Relaxed structures: Cd5ZnSe6

One point defect at a time was put into Cd5ZnSe6: Se vacancy (site 5 of 6); Zn-on-Se antisite (site 5 of 6); Se vacancy (site 6 of 6). The perfect cell has 36 atoms. Its lattice was held, and the atoms relaxed.

A neutral Se vacancy (site 5 of 6) in Cd5ZnSe6 (P3m1), 36-atom cell, relaxed in r2SCAN (VASP):
{"group": "P31m", "cell": {"a": 7.41, "c": 21.109}, "sites": [["Cd", "1a", 0, 0, 0.4971], ["Cd", "1a", 0, 0, 0.832], ["Cd", "2b", "1/3", "2/3", 0.4948], ["Cd", "2b", "1/3", "2/3", 0.8447], ["Cd", "3c", 0, 0.6603, 0.668], ["Cd", "3c", 0, 0.667, 0.3228], ["Cd", "3c", 0, 0.7441, 0.0125], ["Se", "1a", 0, 0, 0.3688], ["Se", "1a", 0, 0, 0.7069], ["Se", "2b", "1/3", "2/3", 0.0417], ["Se", "2b", "1/3", "2/3", 0.3675], ["Se", "2b", "1/3", "2/3", 0.7156], ["Se", "3c", 0, 0.6648, 0.5404], ["Se", "3c", 0, 0.6687, 0.1947], ["Se", "3c", 0, 0.6761, 0.8852], ["Zn", "1a", 0, 0, 0.18], ["Zn", "2b", "1/3", "2/3", 0.1551]]}

A neutral Se vacancy (site 5 of 6) in Cd5ZnSe6 (P3m1), 36-atom cell, relaxed in PBEsol (VASP):
{"group": "P31m", "cell": {"a": 7.354, "c": 20.95}, "sites": [["Cd", "1a", 0, 0, 0.4975], ["Cd", "1a", 0, 0, 0.832], ["Cd", "2b", "1/3", "2/3", 0.4942], ["Cd", "2b", "1/3", "2/3", 0.8455], ["Cd", "3c", 0, 0.6597, 0.6682], ["Cd", "3c", 0, 0.6684, 0.3222], ["Cd", "3c", 0, 0.7433, 0.0137], ["Se", "1a", 0, 0, 0.3693], ["Se", "1a", 0, 0, 0.7069], ["Se", "2b", "1/3", "2/3", 0.0413], ["Se", "2b", "1/3", "2/3", 0.3669], ["Se", "2b", "1/3", "2/3", 0.7164], ["Se", "3c", 0, 0.6642, 0.5406], ["Se", "3c", 0, 0.6683, 0.194], ["Se", "3c", 0, 0.6771, 0.8861], ["Zn", "1a", 0, 0, 0.1744], ["Zn", "2b", "1/3", "2/3", 0.1558]]}

A neutral Zn-on-Se antisite (site 5 of 6) in Cd5ZnSe6 (P3m1), 36-atom cell, spin-polarized, relaxed in r2SCAN (VASP):
{"group": "P31m", "cell": {"a": 7.41, "c": 21.109}, "sites": [["Cd", "1a", 0, 0, 0.4942], ["Cd", "1a", 0, 0, 0.8345], ["Cd", "2b", "1/3", "2/3", 0.4972], ["Cd", "2b", "1/3", "2/3", 0.834], ["Cd", "3c", 0, 0.6632, 0.3269], ["Cd", "3c", 0, 0.6674, 0.6652], ["Cd", "3c", 0, 0.6742, 0.0037], ["Se", "1a", 0, 0, 0.3688], ["Se", "1a", 0, 0, 0.7095], ["Se", "2b", "1/3", "2/3", 0.0494], ["Se", "2b", "1/3", "2/3", 0.3719], ["Se", "2b", "1/3", "2/3", 0.7089], ["Se", "3c", 0, 0.66, 0.201], ["Se", "3c", 0, 0.6664, 0.8783], ["Se", "3c", 0, 0.6683, 0.54], ["Zn", "1a", 0, 0, 0.0601], ["Zn", "1a", 0, 0, 0.1759], ["Zn", "2b", "1/3", "2/3", 0.167]]}

A neutral Zn-on-Se antisite (site 5 of 6) in Cd5ZnSe6 (P3m1), 36-atom cell, spin-polarized, relaxed in PBEsol (VASP) (doubtful):
{"group": "P31m", "cell": {"a": 7.354, "c": 20.95}, "sites": [["Cd", "1a", 0, 0, 0.4954], ["Cd", "1a", 0, 0, 0.8332], ["Cd", "2b", "1/3", "2/3", 0.4963], ["Cd", "2b", "1/3", "2/3", 0.8354], ["Cd", "3c", 0, 0.6652, 0.3264], ["Cd", "3c", 0, 0.6656, 0.6653], ["Cd", "3c", 0, 0.6731, 0.0048], ["Se", "1a", 0, 0, 0.3694], ["Se", "1a", 0, 0, 0.7083], ["Se", "2b", "1/3", "2/3", 0.0491], ["Se", "2b", "1/3", "2/3", 0.3706], ["Se", "2b", "1/3", "2/3", 0.7098], ["Se", "3c", 0, 0.663, 0.1997], ["Se", "3c", 0, 0.667, 0.5397], ["Se", "3c", 0, 0.6684, 0.8793], ["Zn", "1a", 0, 0, 0.0595], ["Zn", "1a", 0, 0, 0.1791], ["Zn", "2b", "1/3", "2/3", 0.1659]]}

A neutral Se vacancy (site 6 of 6) in Cd5ZnSe6 (P3m1), 36-atom cell, relaxed in r2SCAN (VASP):
35
Lattice="6.4173 -3.705 0 -6.4173 -3.705 0 0 0 -21.1091" pbc="T T T"
Se 0.02 -2.565 -18.641
Se 4.247 -2.565 -18.641
Se -4.284 -2.533 -18.65
Cd -2.14 -3.785 -17.689
Cd -0.011 -0.08 -17.689
Cd 2.134 -3.783 -17.591
Se -0.021 -7.374 -15.032
Se -2.129 -3.669 -15.032
Se 2.134 -3.639 -14.952
Cd 2.134 -6.15 -14.086
Cd -2.119 -6.111 -13.986
Cd -0.031 -2.406 -13.986
Se 2.134 -6.028 -11.443
Se -2.102 -5.993 -11.329
Se -0.048 -2.288 -11.329
Cd 2.134 -3.555 -10.495
Cd 0.053 -7.218 -10.322
Cd -2.203 -3.513 -10.322
Se 2.134 -3.523 -7.855
Se 0.192 -7.077 -7.659
Se -2.342 -3.372 -7.659
Cd -2.108 -5.945 -7.091
Cd -0.042 -2.24 -7.091
Cd 2.134 -5.681 -6.127
Se -0.007 -2.573 -4.348
Se 4.274 -2.573 -4.348
Zn 2.134 -4.168 -3.96
Zn -1.538 -4.159 -3.391
Zn -0.612 -0.454 -3.391
Se 2.134 -3.902 -1.364
Se -2.135 -3.883 -1.08
Se -0.016 -0.178 -1.08
Cd 0.079 -2.693 -0.18
Cd 4.188 -2.693 -0.18
Cd -4.284 -2.536 -0.196

A neutral Se vacancy (site 6 of 6) in Cd5ZnSe6 (P3m1), 36-atom cell, relaxed in PBEsol (VASP):
35
Lattice="6.3689 -3.6771 0 -6.3689 -3.6771 0 0 0 -20.9502" pbc="T T T"
Se -4.251 -2.505 -18.506
Se 0.02 -2.539 -18.496
Se 4.214 -2.539 -18.496
Cd -2.124 -3.749 -17.556
Cd -0.01 -0.072 -17.556
Cd 2.117 -3.746 -17.455
Se -0.023 -7.319 -14.917
Se -2.111 -3.642 -14.917
Se 2.117 -3.611 -14.833
Cd 2.117 -6.104 -13.982
Cd -2.103 -6.065 -13.878
Cd -0.031 -2.388 -13.878
Se 2.117 -5.986 -11.357
Se -2.085 -5.953 -11.239
Se -0.049 -2.276 -11.239
Cd 2.117 -3.532 -10.418
Cd 0.054 -7.169 -10.243
Cd -2.188 -3.492 -10.243
Se 2.117 -3.508 -7.796
Se 0.203 -7.025 -7.599
Se -2.337 -3.348 -7.599
Cd -2.089 -5.905 -7.043
Cd -0.045 -2.228 -7.043
Cd 2.117 -5.642 -6.084
Se 0.009 -2.568 -4.329
Se 4.226 -2.568 -4.329
Zn 2.117 -4.119 -3.937
Zn -1.534 -4.133 -3.37
Zn -0.6 -0.456 -3.37
Se 2.117 -3.861 -1.361
Se -2.121 -3.851 -1.064
Se -0.013 -0.174 -1.064
Cd 0.076 -2.671 -0.176
Cd 4.159 -2.671 -0.176
Cd -4.251 -2.505 -0.194
